Relaxed structures: NbO

Biaxial strain was applied to NbO in the (110) plane. Positive strain is tensile. The atoms and the rest of the lattice relaxed, so that the only stress is the imposed one.

NbO (Pm-3m), relaxed in SOGGA11 (VASP):
{"group": "Pm-3m", "cell": {"a": 4.191}, "sites": [["Nb", "3c", 0, 0.5, 0.5], ["O", "3d", 0, 0, 0.5]]}

NbO (Pm-3m), relaxed in HSEsol+SOC (our DFT code):
{"group": "Pm-3m", "cell": {"a": 4.171}, "sites": [["Nb", "3c", 0, 0.5, 0.5], ["O", "3d", 0, 0, 0.5]]}

NbO (Pm-3m), +1% biaxial strain in the (110) plane, relaxed in r2SCAN (our DFT code):
{"group": "Cmmm", "cell": {"a": 5.924, "b": 6.025, "c": 4.26}, "sites": [["Nb", "2b", 0, 0.5, 0], ["Nb", "4f", 0.25, 0.25, 0.5], ["O", "2d", 0, 0, 0.5], ["O", "4e", 0.25, 0.25, 0]]}

NbO (Pm-3m), +1% biaxial strain in the (110) plane, relaxed in PBEsol (our DFT code):
{"group": "Cmmm", "cell": {"a": 5.885, "b": 5.986, "c": 4.233}, "sites": [["Nb", "2b", 0, 0.5, 0], ["Nb", "4f", 0.25, 0.25, 0.5], ["O", "2d", 0, 0, 0.5], ["O", "4e", 0.25, 0.25, 0]]}

NbO (Pm-3m), +1% biaxial strain in the (110) plane, relaxed in LDA (VASP):
{"group": "Cmmm", "cell": {"a": 5.847, "b": 5.948, "c": 4.206}, "sites": [["Nb", "2b", 0, 0.5, 0], ["Nb", "4f", 0.25, 0.25, 0.5], ["O", "2d", 0, 0, 0.5], ["O", "4e", 0.25, 0.25, 0]]}

NbO (Pm-3m), +1% biaxial strain in the (110) plane, relaxed in r2SCAN+D3(BJ) (our DFT code):
{"group": "Cmmm", "cell": {"a": 5.905, "b": 6.006, "c": 4.247}, "sites": [["Nb", "2b", 0, 0.5, 0], ["Nb", "4f", 0.25, 0.25, 0.5], ["O", "2d", 0, 0, 0.5], ["O", "4e", 0.25, 0.25, 0]]}

NbO (Pm-3m), +1% biaxial strain in the (110) plane, relaxed in HSE06 (our DFT code):
{"group": "Cmmm", "cell": {"a": 5.899, "b": 5.995, "c": 4.239}, "sites": [["Nb", "2b", 0, 0.5, 0], ["Nb", "4f", 0.25, 0.25, 0.5], ["O", "2d", 0, 0, 0.5], ["O", "4e", 0.25, 0.25, 0]]}

NbO (Pm-3m), +1% biaxial strain in the (110) plane, relaxed in HSEsol+SOC (our DFT code):
{"group": "Cmmm", "cell": {"a": 5.861, "b": 5.958, "c": 4.213}, "sites": [["Nb", "2b", 0, 0.5, 0], ["Nb", "4f", 0.25, 0.25, 0.5], ["O", "2d", 0, 0, 0.5], ["O", "4e", 0.25, 0.25, 0]]}

NbO (Pm-3m), +2% biaxial strain in the (110) plane, relaxed in r2SCAN (our DFT code):
{"group": "Cmmm", "cell": {"a": 5.883, "b": 6.085, "c": 4.302}, "sites": [["Nb", "2b", 0, 0.5, 0], ["Nb", "4f", 0.25, 0.25, 0.5], ["O", "2d", 0, 0, 0.5], ["O", "4e", 0.25, 0.25, 0]]}

NbO (Pm-3m), +2% biaxial strain in the (110) plane, relaxed in PBEsol (our DFT code):
{"group": "Cmmm", "cell": {"a": 5.845, "b": 6.046, "c": 4.275}, "sites": [["Nb", "2b", 0, 0.5, 0], ["Nb", "4f", 0.25, 0.25, 0.5], ["O", "2d", 0, 0, 0.5], ["O", "4e", 0.25, 0.25, 0]]}

NbO (Pm-3m), +2% biaxial strain in the (110) plane, relaxed in LDA (VASP):
{"group": "Cmmm", "cell": {"a": 5.806, "b": 6.007, "c": 4.248}, "sites": [["Nb", "2b", 0, 0.5, 0], ["Nb", "4f", 0.25, 0.25, 0.5], ["O", "2d", 0, 0, 0.5], ["O", "4e", 0.25, 0.25, 0]]}

NbO (Pm-3m), +2% biaxial strain in the (110) plane, relaxed in r2SCAN+D3(BJ) (our DFT code):
{"group": "Cmmm", "cell": {"a": 5.865, "b": 6.065, "c": 4.289}, "sites": [["Nb", "2b", 0, 0.5, 0], ["Nb", "4f", 0.25, 0.25, 0.5], ["O", "2d", 0, 0, 0.5], ["O", "4e", 0.25, 0.25, 0]]}

NbO (Pm-3m), +2% biaxial strain in the (110) plane, relaxed in HSE06 (our DFT code):
{"group": "Cmmm", "cell": {"a": 5.862, "b": 6.055, "c": 4.281}, "sites": [["Nb", "2b", 0, 0.5, 0], ["Nb", "4f", 0.25, 0.25, 0.5], ["O", "2d", 0, 0, 0.5], ["O", "4e", 0.25, 0.25, 0]]}

NbO (Pm-3m), +2% biaxial strain in the (110) plane, relaxed in HSEsol+SOC (our DFT code):
{"group": "Cmmm", "cell": {"a": 5.824, "b": 6.017, "c": 4.254}, "sites": [["Nb", "2b", 0, 0.5, 0], ["Nb", "4f", 0.25, 0.25, 0.5], ["O", "2d", 0, 0, 0.5], ["O", "4e", 0.25, 0.25, 0]]}

NbO (Pm-3m), +3% biaxial strain in the (110) plane, relaxed in r2SCAN (our DFT code):
{"group": "Cmmm", "cell": {"a": 5.844, "b": 6.144, "c": 4.345}, "sites": [["Nb", "2b", 0, 0.5, 0], ["Nb", "4f", 0.25, 0.25, 0.5], ["O", "2d", 0, 0, 0.5], ["O", "4e", 0.25, 0.25, 0]]}

NbO (Pm-3m), +3% biaxial strain in the (110) plane, relaxed in PBEsol (our DFT code):
{"group": "Cmmm", "cell": {"a": 5.806, "b": 6.105, "c": 4.317}, "sites": [["Nb", "2b", 0, 0.5, 0], ["Nb", "4f", 0.25, 0.25, 0.5], ["O", "2d", 0, 0, 0.5], ["O", "4e", 0.25, 0.25, 0]]}

NbO (Pm-3m), +3% biaxial strain in the (110) plane, relaxed in LDA (VASP):
{"group": "Cmmm", "cell": {"a": 5.766, "b": 6.066, "c": 4.289}, "sites": [["Nb", "2b", 0, 0.5, 0], ["Nb", "4f", 0.25, 0.25, 0.5], ["O", "2d", 0, 0, 0.5], ["O", "4e", 0.25, 0.25, 0]]}

NbO (Pm-3m), +3% biaxial strain in the (110) plane, relaxed in SOGGA11 (VASP):
{"group": "Cmmm", "cell": {"a": 5.815, "b": 6.105, "c": 4.317}, "sites": [["Nb", "2b", 0, 0.5, 0], ["Nb", "4f", 0.25, 0.25, 0.5], ["O", "2d", 0, 0, 0.5], ["O", "4e", 0.25, 0.25, 0]]}

NbO (Pm-3m), +3% biaxial strain in the (110) plane, relaxed in r2SCAN+D3(BJ) (our DFT code):
{"group": "Cmmm", "cell": {"a": 5.826, "b": 6.125, "c": 4.331}, "sites": [["Nb", "2b", 0, 0.5, 0], ["Nb", "4f", 0.25, 0.25, 0.5], ["O", "2d", 0, 0, 0.5], ["O", "4e", 0.25, 0.25, 0]]}

NbO (Pm-3m), +3% biaxial strain in the (110) plane, relaxed in HSE06 (our DFT code):
{"group": "Cmmm", "cell": {"a": 5.824, "b": 6.114, "c": 4.323}, "sites": [["Nb", "2b", 0, 0.5, 0], ["Nb", "4f", 0.25, 0.25, 0.5], ["O", "2d", 0, 0, 0.5], ["O", "4e", 0.25, 0.25, 0]]}

NbO (Pm-3m), +3% biaxial strain in the (110) plane, relaxed in HSEsol+SOC (our DFT code):
{"group": "Cmmm", "cell": {"a": 5.786, "b": 6.076, "c": 4.296}, "sites": [["Nb", "2b", 0, 0.5, 0], ["Nb", "4f", 0.25, 0.25, 0.5], ["O", "2d", 0, 0, 0.5], ["O", "4e", 0.25, 0.25, 0]]}

NbO (Pm-3m), +3% biaxial strain in the (110) plane, other dimensions held, relaxed in r2SCAN (our DFT code):
{"group": "Cmmm", "cell": {"a": 5.965, "b": 6.144, "c": 4.345}, "sites": [["Nb", "2b", 0, 0.5, 0], ["Nb", "4f", 0.25, 0.25, 0.5], ["O", "2d", 0, 0, 0.5], ["O", "4e", 0.25, 0.25, 0]]}

NbO (Pm-3m), +3% biaxial strain in the (110) plane, other dimensions held, relaxed in PBEsol (our DFT code):
{"group": "Cmmm", "cell": {"a": 5.927, "b": 6.105, "c": 4.317}, "sites": [["Nb", "2b", 0, 0.5, 0], ["Nb", "4f", 0.25, 0.25, 0.5], ["O", "2d", 0, 0, 0.5], ["O", "4e", 0.25, 0.25, 0]]}

NbO (Pm-3m), +3% biaxial strain in the (110) plane, other dimensions held, relaxed in LDA (VASP):
{"group": "Cmmm", "cell": {"a": 5.89, "b": 6.066, "c": 4.289}, "sites": [["Nb", "2b", 0, 0.5, 0], ["Nb", "4f", 0.25, 0.25, 0.5], ["O", "2d", 0, 0, 0.5], ["O", "4e", 0.25, 0.25, 0]]}

NbO (Pm-3m), +3% biaxial strain in the (110) plane, other dimensions held, relaxed in r2SCAN+D3(BJ) (our DFT code):
{"group": "Cmmm", "cell": {"a": 5.947, "b": 6.125, "c": 4.331}, "sites": [["Nb", "2b", 0, 0.5, 0], ["Nb", "4f", 0.25, 0.25, 0.5], ["O", "2d", 0, 0, 0.5], ["O", "4e", 0.25, 0.25, 0]]}

NbO (Pm-3m), +3% biaxial strain in the (110) plane, other dimensions held, relaxed in HSE06 (our DFT code):
{"group": "Cmmm", "cell": {"a": 5.936, "b": 6.114, "c": 4.323}, "sites": [["Nb", "2b", 0, 0.5, 0], ["Nb", "4f", 0.25, 0.25, 0.5], ["O", "2d", 0, 0, 0.5], ["O", "4e", 0.25, 0.25, 0]]}

NbO (Pm-3m), +3% biaxial strain in the (110) plane, other dimensions held, relaxed in HSEsol+SOC (our DFT code):
{"group": "Cmmm", "cell": {"a": 5.899, "b": 6.076, "c": 4.296}, "sites": [["Nb", "2b", 0, 0.5, 0], ["Nb", "4f", 0.25, 0.25, 0.5], ["O", "2d", 0, 0, 0.5], ["O", "4e", 0.25, 0.25, 0]]}
